Orthorhombic BaSrZrTiO6 from first principles

BaSrZrTiO6 was derived from Ba2ZrTiO6 (Pm; itself made from BaTiO3 by substitution) by replacing 50% of the Ba by Sr in an ordered pattern.

How was it computed?
The geometry is from PBEsol (VASP, 520 eV cutoff) under symmetry constraints. Single-point runs followed with local-orbital LDA+U (SIESTA; U = 3.5 eV on Ti 3d). Values from the machine-learned potential MACE-MPA-0+D3(BJ) follow a separate relaxation.

Computing times, on virtual CPUs of a shared server
Method | k-points | One run
PBEsol (VASP) | 5×5×7 | not given
LDA+U (SIESTA) | 5×5×7 | 3.5 min on 4 CPUs
MACE-MPA-0+D3(BJ) | n/a | under 1 s on 1 CPU
One run is the wall time to compute the 10-atom cell from scratch, at fixed geometry with those k-points, plus any analysis of its bands, orbitals and charges, which differs between methods.

Where are the atoms?
The crystal is orthorhombic (Pmm2). Its primitive cell in extended XYZ format, in Å:
10
Lattice="-0.0117 0 5.7018 0 -5.694 0 4.1429 0 0.0085" pbc="T T T"
O 1.979 -1.454 1.399
O 1.979 -4.24 1.399
O 4.099 0 2.892
O 1.973 -4.24 4.377
O 1.973 -1.454 4.377
O 4.016 -2.847 0.041
Ti 2.204 -2.847 0.037
Zr 2.057 0 2.888
Sr 0.142 0 0.033
Ba 0.012 -2.847 2.884

What does the calculation predict?
Property | Method and value
Band gap (eV) | PBEsol gives 2.41, LDA+U gives 2.68
Formation energy (eV/atom) | PBEsol gives −3.309, MACE-MPA-0+D3(BJ) gives −3.394
Volume per atom (Å³) | PBEsol gives 13.45, MACE-MPA-0+D3(BJ) gives 13.80
Bulk modulus (GPa) | MACE-MPA-0+D3(BJ) gives 136

In PBEsol the gap is indirect; the valence edge is mainly O p; the conduction edge is mainly Ti d and Zr d. mBJ in the program VASP has no result, as it failed a test of convergence.

What has been measured?
A sample of this composition has been made, with a cell that fits Pm-3m (Rout, 2006).

What is known of its stability?
At 0 K, PBEsol finds no imaginary vibration at the zone centre, though MACE-MPA-0+D3(BJ) finds it unstable, with imaginary vibration in a supercell of 80 atoms (down to 81i cm⁻¹).